Relaxed structures: W2Ru3Ir3

In W2Ru3Ir3, every Ir atom was replaced by Al, Cu or Ag. Each began in the structure of W2Ru3Ir3, and the atoms and the lattice relaxed within its symmetry.

W2Ru3Ir3 (Amm2), relaxed in PBEsol (our DFT code):
{"group": "Amm2", "cell": {"a": 4.352, "b": 5.459, "c": 9.463}, "sites": [["Ir", "2a", 0, 0, 0.1654], ["Ir", "4e", 0.5, 0.249, 0.0823], ["Ru", "2b", 0.5, 0, 0.8337], ["Ru", "4d", 0, 0.2492, 0.9167], ["W", "2a", 0, 0, 0.6687], ["W", "2b", 0.5, 0, 0.3343]]}

W2Ru3Ir3 (Amm2), relaxed in optB86b-vdW (VASP):
{"group": "Amm2", "cell": {"a": 4.373, "b": 5.489, "c": 9.514}, "sites": [["Ir", "2a", 0, 0, 0.1656], ["Ir", "4e", 0.5, 0.2495, 0.0822], ["Ru", "2b", 0.5, 0, 0.8335], ["Ru", "4d", 0, 0.2492, 0.9164], ["W", "2a", 0, 0, 0.6692], ["W", "2b", 0.5, 0, 0.3345]]}

W2Ru3Ir3 (Amm2), relaxed in SCAN+rVV10 (VASP):
{"group": "Amm2", "cell": {"a": 4.329, "b": 5.427, "c": 9.419}, "sites": [["Ir", "2a", 0, 0, 0.1647], ["Ir", "4e", 0.5, 0.2481, 0.0828], ["Ru", "2b", 0.5, 0, 0.8332], ["Ru", "4d", 0, 0.2496, 0.9171], ["W", "2a", 0, 0, 0.6685], ["W", "2b", 0.5, 0, 0.3339]]}

W2Ru3Ir3 (Amm2), relaxed in r2SCAN+SOC (our DFT code):
{"group": "Amm2", "cell": {"a": 4.367, "b": 5.481, "c": 9.501}, "sites": [["Ir", "2a", 0, 0, 0.1655], ["Ir", "4e", 0.5, 0.2492, 0.0824], ["Ru", "2b", 0.5, 0, 0.8334], ["Ru", "4d", 0, 0.2494, 0.9167], ["W", "2a", 0, 0, 0.6687], ["W", "2b", 0.5, 0, 0.3343]]}

W2Ru3Ir3 (Amm2), relaxed in HSE06 (our DFT code):
{"group": "Amm2", "cell": {"a": 4.343, "b": 5.454, "c": 9.458}, "sites": [["Ir", "2a", 0, 0, 0.1655], ["Ir", "4e", 0.5, 0.2496, 0.0824], ["Ru", "2b", 0.5, 0, 0.833], ["Ru", "4d", 0, 0.2496, 0.9166], ["W", "2a", 0, 0, 0.669], ["W", "2b", 0.5, 0, 0.3344]]}

W2Ru3Cu3 (Amm2), relaxed in PBEsol (our DFT code):
{"group": "Amm2", "cell": {"a": 4.309, "b": 5.453, "c": 8.988}, "sites": [["Cu", "2a", 0, 0, 0.1651], ["Cu", "4e", 0.5, 0.2294, 0.0866], ["Ru", "2b", 0.5, 0, 0.8265], ["Ru", "4d", 0, 0.2469, 0.917], ["W", "2a", 0, 0, 0.6576], ["W", "2b", 0.5, 0, 0.3436]]}

W2Ru3Cu3 (Amm2), relaxed in r2SCAN+SOC (our DFT code):
{"group": "Amm2", "cell": {"a": 4.325, "b": 5.487, "c": 9.011}, "sites": [["Cu", "2a", 0, 0, 0.1648], ["Cu", "4e", 0.5, 0.2274, 0.0871], ["Ru", "2b", 0.5, 0, 0.8256], ["Ru", "4d", 0, 0.247, 0.9168], ["W", "2a", 0, 0, 0.6564], ["W", "2b", 0.5, 0, 0.3455]]}

W2Ru3Cu3 (Amm2), relaxed in HSE06 (our DFT code):
{"group": "Amm2", "cell": {"a": 4.314, "b": 5.489, "c": 8.986}, "sites": [["Cu", "2a", 0, 0, 0.1649], ["Cu", "4e", 0.5, 0.2268, 0.0876], ["Ru", "2b", 0.5, 0, 0.825], ["Ru", "4d", 0, 0.2469, 0.9162], ["W", "2a", 0, 0, 0.6537], ["W", "2b", 0.5, 0, 0.3487]]}

W2Ru3Ag3 (Amm2), relaxed in PBEsol (our DFT code):
{"group": "Amm2", "cell": {"a": 4.458, "b": 5.559, "c": 9.691}, "sites": [["Ag", "2a", 0, 0, 0.16], ["Ag", "4e", 0.5, 0.2496, 0.5822], ["Ru", "2b", 0.5, 0, 0.8307], ["Ru", "4d", 0, 0.2458, 0.4071], ["W", "2a", 0, 0, 0.6929], ["W", "2b", 0.5, 0, 0.338]]}

W2Ru3Ag3 (Amm2), relaxed in optB86b-vdW (VASP):
{"group": "Amm2", "cell": {"a": 4.477, "b": 5.585, "c": 9.788}, "sites": [["Ag", "2a", 0, 0, 0.1578], ["Ag", "4e", 0.5, 0.2484, 0.5819], ["Ru", "2b", 0.5, 0, 0.8309], ["Ru", "4d", 0, 0.2438, 0.4061], ["W", "2a", 0, 0, 0.6978], ["W", "2b", 0.5, 0, 0.3374]]}

W2Ru3Ag3 (Amm2), relaxed in SCAN+rVV10 (VASP):
{"group": "Amm2", "cell": {"a": 4.459, "b": 5.562, "c": 9.747}, "sites": [["Ag", "2a", 0, 0, 0.1567], ["Ag", "4e", 0.5, 0.2486, 0.5822], ["Ru", "2b", 0.5, 0, 0.8309], ["Ru", "4d", 0, 0.2431, 0.4053], ["W", "2a", 0, 0, 0.6986], ["W", "2b", 0.5, 0, 0.3386]]}

W2Ru3Ag3 (Amm2), relaxed in r2SCAN+SOC (our DFT code):
{"group": "Amm2", "cell": {"a": 4.48, "b": 5.592, "c": 9.83}, "sites": [["Ag", "2a", 0, 0, 0.1566], ["Ag", "4e", 0.5, 0.2481, 0.582], ["Ru", "2b", 0.5, 0, 0.8308], ["Ru", "4d", 0, 0.2427, 0.4053], ["W", "2a", 0, 0, 0.7001], ["W", "2b", 0.5, 0, 0.3378]]}

W2Ru3Ag3 (Amm2), relaxed in HSE06 (our DFT code):
{"group": "Amm2", "cell": {"a": 4.463, "b": 5.582, "c": 9.913}, "sites": [["Ag", "2a", 0, 0, 0.1532], ["Ag", "4e", 0.5, 0.2457, 0.5817], ["Ru", "2b", 0.5, 0, 0.8311], ["Ru", "4d", 0, 0.2404, 0.4028], ["W", "2a", 0, 0, 0.7087], ["W", "2b", 0.5, 0, 0.338]]}

W2Ru3Ag3 (Amm2), held on the lattice of W2Ru3Ir3, relaxed in r2SCAN (our DFT code):
{"group": "Amm2", "cell": {"a": 4.367, "b": 5.48, "c": 9.503}, "sites": [["Ag", "2a", 0, 0, 0.1613], ["Ag", "4e", 0.5, 0.2481, 0.0827], ["Ru", "2b", 0.5, 0, 0.8301], ["Ru", "4d", 0, 0.2471, 0.4092], ["W", "2a", 0, 0, 0.6858], ["W", "2b", 0.5, 0, 0.3391]]}

W2Ru3Ag3 (Amm2), held on the lattice of W2Ru3Ir3, relaxed in PBEsol (our DFT code):
{"group": "Amm2", "cell": {"a": 4.352, "b": 5.459, "c": 9.463}, "sites": [["Ag", "2a", 0, 0, 0.1628], ["Ag", "4e", 0.5, 0.248, 0.0826], ["Ru", "2b", 0.5, 0, 0.8304], ["Ru", "4d", 0, 0.2483, 0.41], ["W", "2a", 0, 0, 0.6827], ["W", "2b", 0.5, 0, 0.3388]]}

W2Ru3Ag3 (Amm2), held on the lattice of W2Ru3Ir3, relaxed in r2SCAN+SOC (our DFT code):
{"group": "Amm2", "cell": {"a": 4.367, "b": 5.481, "c": 9.501}, "sites": [["Ag", "2a", 0, 0, 0.1615], ["Ag", "4e", 0.5, 0.248, 0.0827], ["Ru", "2b", 0.5, 0, 0.8302], ["Ru", "4d", 0, 0.2472, 0.4093], ["W", "2a", 0, 0, 0.6851], ["W", "2b", 0.5, 0, 0.3392]]}

W2Ru3Ag3 (Amm2), held on the lattice of W2Ru3Ir3, relaxed in HSE06 (our DFT code):
{"group": "Amm2", "cell": {"a": 4.344, "b": 5.455, "c": 9.455}, "sites": [["Ag", "2a", 0, 0, 0.1602], ["Ag", "4e", 0.5, 0.2489, 0.0827], ["Ru", "2b", 0.5, 0, 0.8305], ["Ru", "4d", 0, 0.247, 0.4077], ["W", "2a", 0, 0, 0.6893], ["W", "2b", 0.5, 0, 0.3393]]}
